Relaxed structures: Ga3Te4

In Ga3Te4, every Ga atom was replaced by Al or In. Each began in the structure of Ga3Te4, and the atoms and the lattice relaxed within its symmetry.

Ga3Te4 (Fd-3m), relaxed in PBE+D3 (VASP):
{"group": "Fd-3m", "origin": 2, "cell": {"a": 11.762}, "sites": [["Ga", "8b", 0.125, 0.125, 0.625], ["Ga", "16c", 0, 0, 0], ["Te", "32e", 0.0065, 0.0065, 0.2435]]}

Al3Te4 (Fd-3m), relaxed in PBE (GPAW):
{"group": "Fd-3m", "origin": 2, "cell": {"a": 11.701}, "sites": [["Al", "8b", 0.125, 0.125, 0.625], ["Al", "16c", 0, 0, 0], ["Te", "32e", 0.0074, 0.0074, 0.2426]]}

Al3Te4 (Fd-3m), relaxed in PBE+D3 (VASP):
{"group": "Fd-3m", "origin": 2, "cell": {"a": 11.63}, "sites": [["Al", "8b", 0.125, 0.125, 0.625], ["Al", "16c", 0, 0, 0], ["Te", "32e", 0.007, 0.007, 0.243]]}

In3Te4 (Fd-3m), relaxed in PBE (GPAW):
{"group": "Fd-3m", "origin": 2, "cell": {"a": 12.545}, "sites": [["In", "8b", 0.125, 0.125, 0.625], ["In", "16c", 0, 0, 0], ["Te", "32e", 0.008, 0.008, 0.242]]}

In3Te4 (Fd-3m), relaxed in PBE+D3 (VASP):
{"group": "Fd-3m", "origin": 2, "cell": {"a": 12.459}, "sites": [["In", "8b", 0.125, 0.125, 0.625], ["In", "16c", 0, 0, 0], ["Te", "32e", 0.0072, 0.0072, 0.2428]]}

Al3Te4 (Fd-3m), held on the lattice of Ga3Te4, relaxed in r2SCAN (VASP):
{"group": "Fd-3m", "origin": 2, "cell": {"a": 11.729}, "sites": [["Al", "8b", 0.125, 0.125, 0.625], ["Al", "16c", 0, 0, 0], ["Te", "32e", 0.0071, 0.0071, 0.2429]]}

Al3Te4 (Fd-3m), held on the lattice of Ga3Te4, relaxed in PBE (GPAW):
{"group": "Fd-3m", "origin": 2, "cell": {"a": 11.838}, "sites": [["Al", "8b", 0.125, 0.125, 0.625], ["Al", "16c", 0, 0, 0], ["Te", "32e", 0.0077, 0.0077, 0.2423]]}

Al3Te4 (Fd-3m), held on the lattice of Ga3Te4, relaxed in PBE+D3 (VASP):
{"group": "Fd-3m", "origin": 2, "cell": {"a": 11.762}, "sites": [["Al", "8b", 0.125, 0.125, 0.625], ["Al", "16c", 0, 0, 0], ["Te", "32e", 0.0072, 0.0072, 0.2428]]}
